Relaxed structures: Ti2AuCu

Films of Ti2AuCu with (110) faces were cut to different thicknesses. Each has the bulk's composition, and bare surfaces. The in-plane lattice was held at the bulk's, and all atoms relaxed.

The (110) surface of Ti2AuCu (P4mm), 4.5 Å film, relaxed in PBEsol (VASP):
8
Lattice="5.9334 0 0 0 4.5147 0 0 0 15.2574" pbc="T T F"
Cu 5.173 0 6.437
Au 0.7 2.257 6.448
Ti 2.112 0 6.617
Ti 3.882 2.257 6.711
Ti 3.882 0 8.546
Ti 2.112 2.257 8.641
Au 0.7 0 8.81
Cu 5.173 2.257 8.82
